Relaxed structures: ZrTaNb4N6

Biaxial strain was applied to ZrTaNb4N6 in the (0001) plane. Positive strain is tensile. The atoms and the rest of the lattice relaxed, so that the only stress is the imposed one.

ZrTaNb4N6 (P3m1), -1.5% biaxial strain in the (0001) plane, relaxed in PBEsol (Quantum ESPRESSO):
{"group": "P3m1", "cell": {"a": 2.936, "c": 16.682}, "sites": [["N", "1a", 0, 0, 0.1715], ["N", "1a", 0, 0, 0.3346], ["N", "1a", 0, 0, 0.5002], ["N", "1a", 0, 0, 0.6666], ["N", "1a", 0, 0, 0.8317], ["N", "1a", 0, 0, 0.9954], ["Nb", "1b", "1/3", "2/3", 0.4172], ["Nb", "1c", "2/3", "1/3", 0.251], ["Nb", "1c", "2/3", "1/3", 0.5828], ["Nb", "1c", "2/3", "1/3", 0.9161], ["Ta", "1b", "1/3", "2/3", 0.7492], ["Zr", "1b", "1/3", "2/3", 0.0836]]}

ZrTaNb4N6 (P3m1), -0.75% biaxial strain in the (0001) plane, relaxed in PBEsol (Quantum ESPRESSO):
{"group": "P3m1", "cell": {"a": 2.958, "c": 16.618}, "sites": [["N", "1a", 0, 0, 0.1715], ["N", "1a", 0, 0, 0.3346], ["N", "1a", 0, 0, 0.5002], ["N", "1a", 0, 0, 0.6667], ["N", "1a", 0, 0, 0.8316], ["N", "1a", 0, 0, 0.9955], ["Nb", "1b", "1/3", "2/3", 0.4172], ["Nb", "1c", "2/3", "1/3", 0.251], ["Nb", "1c", "2/3", "1/3", 0.5828], ["Nb", "1c", "2/3", "1/3", 0.9161], ["Ta", "1b", "1/3", "2/3", 0.7493], ["Zr", "1b", "1/3", "2/3", 0.0836]]}

ZrTaNb4N6 (P3m1), +0.75% biaxial strain in the (0001) plane, relaxed in PBEsol (Quantum ESPRESSO):
{"group": "P3m1", "cell": {"a": 3.003, "c": 16.489}, "sites": [["N", "1a", 0, 0, 0.1713], ["N", "1a", 0, 0, 0.3346], ["N", "1a", 0, 0, 0.5002], ["N", "1a", 0, 0, 0.6668], ["N", "1a", 0, 0, 0.8315], ["N", "1a", 0, 0, 0.9956], ["Nb", "1b", "1/3", "2/3", 0.4172], ["Nb", "1c", "2/3", "1/3", 0.2509], ["Nb", "1c", "2/3", "1/3", 0.5828], ["Nb", "1c", "2/3", "1/3", 0.9162], ["Ta", "1b", "1/3", "2/3", 0.7493], ["Zr", "1b", "1/3", "2/3", 0.0836]]}

ZrTaNb4N6 (P3m1), +1.5% biaxial strain in the (0001) plane, relaxed in PBEsol (Quantum ESPRESSO):
{"group": "P3m1", "cell": {"a": 3.025, "c": 16.425}, "sites": [["N", "1a", 0, 0, 0.1712], ["N", "1a", 0, 0, 0.3346], ["N", "1a", 0, 0, 0.5002], ["N", "1a", 0, 0, 0.6669], ["N", "1a", 0, 0, 0.8314], ["N", "1a", 0, 0, 0.9957], ["Nb", "1b", "1/3", "2/3", 0.4172], ["Nb", "1c", "2/3", "1/3", 0.2509], ["Nb", "1c", "2/3", "1/3", 0.5829], ["Nb", "1c", "2/3", "1/3", 0.9162], ["Ta", "1b", "1/3", "2/3", 0.7493], ["Zr", "1b", "1/3", "2/3", 0.0835]]}

ZrTaNb4N6 (P3m1), +1.5% biaxial strain in the (0001) plane, other dimensions held, relaxed in PBEsol (Quantum ESPRESSO):
{"group": "P3m1", "cell": {"a": 3.025, "c": 16.553}, "sites": [["N", "1a", 0, 0, 0.1713], ["N", "1a", 0, 0, 0.3347], ["N", "1a", 0, 0, 0.5002], ["N", "1a", 0, 0, 0.6669], ["N", "1a", 0, 0, 0.8314], ["N", "1a", 0, 0, 0.9955], ["Nb", "1b", "1/3", "2/3", 0.4172], ["Nb", "1c", "2/3", "1/3", 0.2509], ["Nb", "1c", "2/3", "1/3", 0.5829], ["Nb", "1c", "2/3", "1/3", 0.9162], ["Ta", "1b", "1/3", "2/3", 0.7493], ["Zr", "1b", "1/3", "2/3", 0.0836]]}
